Relaxed structures: Ti5Pd

The amount of W in Ti5Pd was varied, by putting it in place of one Ti atom (site 3 of 3) in cells of 54, 24 and 12 atoms. In each cell the atoms and the lattice relaxed.

Ti5Pd (Cmmm), relaxed in PBEsol (our DFT code):
{"group": "Cmmm", "cell": {"a": 4.369, "b": 13.629, "c": 3.217}, "sites": [["Pd", "2c", 0, 0.5, 0.5], ["Ti", "2a", 0, 0, 0], ["Ti", "4i", 0, 0.3412, 0], ["Ti", "4j", 0, 0.1765, 0.5]]}

Ti5Pd (Cmmm), relaxed in TM (VASP):
{"group": "Cmmm", "cell": {"a": 4.423, "b": 13.764, "c": 3.218}, "sites": [["Pd", "2c", 0, 0.5, 0.5], ["Ti", "2a", 0, 0, 0], ["Ti", "4i", 0, 0.3421, 0], ["Ti", "4j", 0, 0.1766, 0.5]]}

Ti5Pd (Cmmm), relaxed in HSE06 (our DFT code):
{"group": "Cmmm", "cell": {"a": 4.383, "b": 13.897, "c": 3.238}, "sites": [["Pd", "2c", 0, 0.5, 0.5], ["Ti", "2a", 0, 0, 0], ["Ti", "4i", 0, 0.3417, 0], ["Ti", "4j", 0, 0.1804, 0.5]]}

Ti5Pd (Cmmm), relaxed in HISS (our DFT code):
{"group": "Cmmm", "cell": {"a": 4.375, "b": 13.922, "c": 3.237}, "sites": [["Pd", "2c", 0, 0.5, 0.5], ["Ti", "2a", 0, 0, 0], ["Ti", "4i", 0, 0.3403, 0], ["Ti", "4j", 0, 0.1821, 0.5]]}

W substituting for Ti (site 3 of 3) in Ti5Pd (Cmmm), 2.22% W, relaxed in r2SCAN (our DFT code):
{"group": "Amm2", "cell": {"a": 9.679, "b": 13.29, "c": 13.787}, "sites": [["Pd", "2a", 0, 0, 0.8284], ["Pd", "4c", 0.3245, 0, 0.8293], ["Pd", "4d", 0, 0.1676, 0.3337], ["Pd", "8f", 0.333, 0.167, 0.3359], ["Ti", "2a", 0, 0, 0.1547], ["Ti", "2b", 0.5, 0, 0.333], ["Ti", "2b", 0.5, 0, 0.6779], ["Ti", "2b", 0.5, 0, 0.9844], ["Ti", "4c", 0.1598, 0, 0.6606], ["Ti", "4c", 0.1659, 0, 0.3355], ["Ti", "4c", 0.1691, 0, 0.9901], ["Ti", "4c", 0.341, 0, 0.1556], ["Ti", "4c", 0.3455, 0, 0.5097], ["Ti", "4d", 0, 0.1664, 0.012], ["Ti", "4d", 0, 0.176, 0.6589], ["Ti", "4e", 0.5, 0.1653, 0.8343], ["Ti", "4e", 0.5, 0.1699, 0.4937], ["Ti", "4e", 0.5, 0.17, 0.177], ["Ti", "8f", 0.1615, 0.1621, 0.4948], ["Ti", "8f", 0.1659, 0.1668, 0.8333], ["Ti", "8f", 0.1685, 0.1625, 0.1779], ["Ti", "8f", 0.3268, 0.1679, 0.6567], ["Ti", "8f", 0.3317, 0.1675, 0.0119], ["W", "2a", 0, 0, 0.4985]]}

W substituting for Ti (site 3 of 3) in Ti5Pd (Cmmm), 2.22% W, relaxed in PBEsol (our DFT code):
{"group": "Amm2", "cell": {"a": 9.626, "b": 13.145, "c": 13.59}, "sites": [["Pd", "2a", 0, 0, 0.8292], ["Pd", "4c", 0.3247, 0, 0.8301], ["Pd", "4d", 0, 0.1677, 0.3335], ["Pd", "8f", 0.3343, 0.167, 0.3353], ["Ti", "2a", 0, 0, 0.1567], ["Ti", "2b", 0.5, 0, 0.3332], ["Ti", "2b", 0.5, 0, 0.6769], ["Ti", "2b", 0.5, 0, 0.9874], ["Ti", "4c", 0.1586, 0, 0.6622], ["Ti", "4c", 0.1659, 0, 0.3353], ["Ti", "4c", 0.1671, 0, 0.9915], ["Ti", "4c", 0.3372, 0, 0.1567], ["Ti", "4c", 0.3425, 0, 0.5091], ["Ti", "4d", 0, 0.1667, 0.0106], ["Ti", "4d", 0, 0.1747, 0.6597], ["Ti", "4e", 0.5, 0.1644, 0.834], ["Ti", "4e", 0.5, 0.1685, 0.175], ["Ti", "4e", 0.5, 0.169, 0.4945], ["Ti", "8f", 0.1626, 0.163, 0.4948], ["Ti", "8f", 0.1664, 0.1672, 0.8335], ["Ti", "8f", 0.1685, 0.1636, 0.1765], ["Ti", "8f", 0.3285, 0.1672, 0.6579], ["Ti", "8f", 0.3323, 0.167, 0.0102], ["W", "2a", 0, 0, 0.4989]]}

W substituting for Ti (site 3 of 3) in Ti5Pd (Cmmm), 2.22% W, relaxed in HSE06 (our DFT code):
{"group": "Amm2", "cell": {"a": 9.647, "b": 13.262, "c": 13.86}, "sites": [["Pd", "2a", 0, 0, 0.8271], ["Pd", "4c", 0.3247, 0, 0.8266], ["Pd", "4d", 0, 0.1667, 0.3341], ["Pd", "8f", 0.3342, 0.1672, 0.3375], ["Ti", "2a", 0, 0, 0.1519], ["Ti", "2b", 0.5, 0, 0.3316], ["Ti", "2b", 0.5, 0, 0.6724], ["Ti", "2b", 0.5, 0, 0.9779], ["Ti", "4c", 0.1603, 0, 0.6563], ["Ti", "4c", 0.1672, 0, 0.3362], ["Ti", "4c", 0.1742, 0, 0.9888], ["Ti", "4c", 0.3467, 0, 0.5096], ["Ti", "4c", 0.3503, 0, 0.1533], ["Ti", "4d", 0, 0.1649, 0.0158], ["Ti", "4d", 0, 0.1799, 0.6596], ["Ti", "4e", 0.5, 0.1669, 0.835], ["Ti", "4e", 0.5, 0.1689, 0.4998], ["Ti", "4e", 0.5, 0.1746, 0.1779], ["Ti", "8f", 0.1577, 0.1615, 0.4952], ["Ti", "8f", 0.1654, 0.1666, 0.8327], ["Ti", "8f", 0.1712, 0.1589, 0.1802], ["Ti", "8f", 0.318, 0.1694, 0.6548], ["Ti", "8f", 0.3337, 0.1689, 0.0141], ["W", "2a", 0, 0, 0.495]]}

W substituting for Ti (site 3 of 3) in Ti5Pd (Cmmm), 5% W, relaxed in r2SCAN (our DFT code):
24
Lattice="4.4637 0 6.4073 -4.4634 0 6.4072 2.2319 -6.8689 3.2037" pbc="T T T"
Pd 2.194 -0.028 4.74
Ti 0 -2.423 4.805
Ti 2.176 -4.416 4.945
Pd -2.194 -0.028 4.871
Ti 2.237 -6.839 6.401
Ti 2.17 -2.072 6.422
Ti -0.075 -4.647 6.514
Ti -2.21 -2.359 6.475
Ti 4.382 -2.39 7.868
W -2.232 -4.618 8.009
Ti 2.232 -4.431 8.009
Pd -2.232 -0.045 8.009
Ti 0.082 -2.39 8.15
Ti 4.539 -4.647 9.504
Ti -2.254 -2.359 9.543
Ti 2.227 -6.839 9.617
Ti -0.082 -4.683 9.63
Ti 2.294 -2.072 9.597
Ti 2.288 -4.416 11.073
Pd 4.464 -6.801 11.213
Ti 0 -2.395 11.213
Ti 2.234 -6.857 12.826
Ti 0.083 -4.683 12.795
Ti 2.23 -6.857 16.006

W substituting for Ti (site 3 of 3) in Ti5Pd (Cmmm), 5% W, relaxed in PBEsol (our DFT code):
24
Lattice="4.4121 0 6.3771 -4.4079 0 6.3742 2.2061 -6.7773 3.1885" pbc="T T T"
Pd 2.168 -0.025 4.713
Ti 0.002 -2.379 4.782
Ti 2.155 -4.379 4.874
Pd -2.165 -0.025 4.85
Ti 2.2 -6.753 6.367
Ti -2.186 -2.312 6.448
Ti 2.159 -2.079 6.367
Ti -0.052 -4.588 6.469
Ti 4.333 -2.34 7.871
W -2.202 -4.551 7.969
Ti 2.208 -4.371 7.97
Pd -2.202 -0.035 7.969
Ti 0.082 -2.34 8.07
Ti 4.468 -4.588 9.472
Ti -2.218 -2.312 9.489
Ti 2.215 -6.753 9.574
Ti -0.059 -4.606 9.574
Ti 2.256 -2.079 9.574
Ti 2.26 -4.379 11.066
Pd 4.414 -6.725 11.159
Ti 0.004 -2.361 11.157
Ti 0.067 -4.606 12.741
Ti 2.219 -6.761 12.768
Ti 2.2 -6.761 15.923

W substituting for Ti (site 3 of 3) in Ti5Pd (Cmmm), 5% W, relaxed in HSE06 (our DFT code):
24
Lattice="4.467 0 6.3744 -4.4624 0 6.3714 2.2335 -6.9007 3.1872" pbc="T T T"
Pd 2.196 -0.027 4.699
Ti 0.002 -2.468 4.78
Ti 2.166 -4.403 4.941
Pd -2.192 -0.027 4.861
Ti 2.243 -6.859 6.376
Ti 2.149 -2.054 6.421
Ti -0.088 -4.649 6.508
Ti -2.2 -2.405 6.454
Ti 4.368 -2.415 7.765
W -2.229 -4.673 7.965
Ti 2.235 -4.425 7.967
Pd -2.229 -0.052 7.965
Ti 0.102 -2.415 8.169
Ti 4.559 -4.649 9.426
Ti -2.259 -2.405 9.477
Ti 2.322 -2.054 9.513
Ti 2.227 -6.859 9.558
Ti -0.089 -4.718 9.592
Ti 2.304 -4.403 10.992
Pd 4.469 -6.816 11.154
Ti 0.004 -2.418 11.153
Ti 0.097 -4.718 12.713
Ti 2.239 -6.899 12.753
Ti 2.236 -6.899 15.926

W substituting for Ti (site 3 of 3) in Ti5Pd (Cmmm), 5% W, relaxed in HISS (our DFT code):
24
Lattice="4.456 0 6.4121 -4.4493 0 6.4075 2.228 -6.8837 3.2061" pbc="T T T"
Pd 2.199 -0.032 4.68
Ti 0.003 -2.491 4.807
Pd -2.194 -0.032 4.935
Ti 2.19 -4.389 4.978
Ti 2.221 -1.97 6.265
Ti 2.248 -6.879 6.387
Ti -4.434 -0.015 6.428
Ti -0.103 -4.666 6.515
Ti -2.22 -2.434 6.467
W -2.222 -4.674 8.011
Ti 2.231 -4.449 8.013
Ti 0.233 -2.387 8.032
Ti 4.228 -2.387 7.995
Pd -2.222 -0.046 8.011
Ti 4.564 -4.666 9.512
Ti 2.213 -6.879 9.64
Ti -0.118 -4.622 9.568
Ti -2.224 -2.434 9.555
Ti -0.01 -0.015 9.594
Ti 2.24 -1.97 9.762
Ti 2.271 -4.389 11.049
Pd 4.459 -6.786 11.219
Ti 0.006 -2.484 11.217
Ti 0.13 -4.622 12.867

W substituting for Ti (site 3 of 3) in Ti5Pd (Cmmm), 10% W, relaxed in r2SCAN (our DFT code):
12
Lattice="4.4029 -0.003 3.3256 -4.4029 0.003 3.3256 2.206 -6.668 0" pbc="T T T"
Ti 2.198 -6.628 0.043
W 2.228 -4.472 1.663
Ti -0.26 -2.269 1.663
Ti 2.201 -2.266 3.114
Ti 2.198 -6.628 3.283
Ti 0.005 -4.469 3.299
Ti 4.408 -4.472 3.352
Ti -2.202 -2.263 3.538
Pd 0.058 -6.662 4.988
Pd 4.364 -6.667 4.988
Ti 2.196 -4.295 4.988
Ti 0.255 -2.254 4.988

W substituting for Ti (site 3 of 3) in Ti5Pd (Cmmm), 10% W, relaxed in PBEsol (our DFT code):
12
Lattice="4.3808 -0.0012 3.2655 -4.3808 0.0012 3.2655 2.1922 -6.6212 0" pbc="T T T"
Ti 2.188 -6.576 0.038
W 2.211 -4.424 1.633
Ti -0.185 -2.26 1.633
Ti 2.191 -2.225 3.1
Ti 2.188 -6.576 3.228
Ti 0 -4.452 3.24
Ti 4.381 -4.453 3.291
Ti -2.19 -2.224 3.431
Pd 0.047 -6.62 4.898
Ti 2.177 -4.272 4.898
Ti 0.183 -2.255 4.898
Pd 2.155 -0.011 4.898

W substituting for Ti (site 3 of 3) in Ti5Pd (Cmmm), 10% W, relaxed in TM (VASP):
12
Lattice="4.4028 -0.0034 3.2971 -4.4028 0.0034 3.2971 2.2065 -6.6649 0" pbc="T T T"
Ti 2.206 -6.626 0.033
W 2.227 -4.45 1.649
Ti -0.193 -2.277 1.649
Ti 2.2 -2.234 3.125
Ti 2.206 -6.626 3.265
Ti 0.005 -4.485 3.271
Ti 4.408 -4.488 3.323
Ti -2.203 -2.23 3.469
Pd 0.044 -6.656 4.946
Ti 2.192 -4.299 4.946
Ti 0.183 -2.271 4.946
Pd 2.172 -0.013 4.946

W substituting for Ti (site 3 of 3) in Ti5Pd (Cmmm), 10% W, relaxed in HSE06 (our DFT code):
12
Lattice="4.392 -0.0144 3.3434 -4.392 0.0144 3.3434 2.2177 -6.6532 0" pbc="T T T"
Ti 2.192 -6.621 0.045
W 2.239 -4.498 1.672
Ti -0.319 -2.253 1.672
Ti 2.207 -2.305 3.091
Ti 2.192 -6.621 3.298
Ti 0.022 -4.43 3.314
Ti 4.414 -4.444 3.373
Ti -2.185 -2.291 3.595
Pd 0.068 -6.636 5.015
Pd 4.361 -6.638 5.015
Ti 2.206 -4.266 5.015
Ti 0.344 -2.224 5.015

W substituting for Ti (site 3 of 3) in Ti5Pd (Cmmm), 10% W, relaxed in HISS (our DFT code):
12
Lattice="4.385 -0.0582 3.3454 -4.385 0.0582 3.3454 2.2806 -6.6684 0" pbc="T T T"
W 2.302 -4.509 1.673
Ti -0.272 -2.238 1.673
Ti 2.242 -2.325 3.1
Ti 2.215 -6.641 3.307
Ti 0.085 -4.418 3.299
Ti 6.6 -6.699 3.384
Ti 4.47 -4.477 3.392
Ti -2.143 -2.267 3.591
Pd 4.403 -6.681 5.018
Pd 0.1 -6.636 5.018
Ti 2.251 -4.278 5.018
Ti 0.376 -2.235 5.018
